Computed properties of BaTaO2 (C2/m)

BaTaO2 was built from CaVO2 (R-3m) by replacing V by Ta, then replacing Ca by Ba.

We optimised the atoms and lattice with plane-wave r2SCAN in VASP, keeping the symmetry. We then ran the hybrid HSE06 (VASP) on the result. For comparison we relaxed it with PBEsol (VASP) and OFR2 (VASP).

Computing times, on virtual CPUs of a shared Intel Xeon server
Method | k-points | One run
r2SCAN (VASP) | 13×13×6 | not given
r2SCAN (GPAW) | 13×13×6 | 6.8 min on 6 CPUs
PBEsol (VASP) | 13×13×6 | not given
r2SCAN+rVV10 (VASP) | 13×13×6 | not given
OFR2 (VASP) | 13×13×6 | not given
HSE06 (VASP) | 10×10×6 | not given
HSE12 (VASP) | 10×10×6 | not given
One run is the wall time to compute the 4-atom cell from scratch, at fixed geometry with those k-points, plus any analysis of its bands, orbitals and charges, which differs between methods. HSE06 (VASP) takes its exact exchange from every second k-point along each axis. HSE12 (VASP) takes its exact exchange from every second k-point along each axis.

To within 0.02 Å, the relaxed crystal has the higher symmetry R-3m. A machine-learned potential finds that this structure, once disturbed, distorts and gains at least 148 meV per atom. In a test of crystals so near a higher symmetry, about one in twenty had stopped over 1 meV per atom short of its minimum. The Fermi velocity is from interpolated bands, which at times puts it 10 to 20% too low. HSE06 tends to make a metal's bands too wide and its moments too large, so a GGA is often nearer to measurement. OFR2 is an orbital-free form of r2SCAN, made for metals, which takes the density's Laplacian in place of the kinetic energy density. The density of states is a broadened average over interpolated bands, and can be 20% or more from the value at the Fermi level itself.

The crystal is monoclinic (C2/m). Its primitive cell in fractional coordinates:
a, b, c = 3.431, 3.431, 6.1 Å; α, β, γ = 106.28°, 106.28°, 60.1°
O 0.221 0.221 0.6637
O 0.779 0.779 0.3363
Ba 0 0 0
Ta 0.5 0.5 0.5

Formation energy (eV/atom): r2SCAN gives −1.964, PBEsol gives −1.939, OFR2 gives −1.896
Volume per atom (Å³): r2SCAN gives 14.72, PBEsol gives 14.09, OFR2 gives 14.30
Density of states at E_F (states/eV per atom): r2SCAN gives 0.82, HSE06 gives 0.54, PBEsol gives 0.64, OFR2 gives 0.70
Mean Fermi velocity (10⁵ m/s): r2SCAN gives 2.9, HSE06 gives 4.7, PBEsol gives 3.8, OFR2 gives 3.3

It has no band gap in r2SCAN, and the states at the Fermi level are mainly Ta d. It has none in HSE06 or HSE12 either. The machine-learned potential MACE-MPA-0 has no result, as it relaxes the parent to another structure.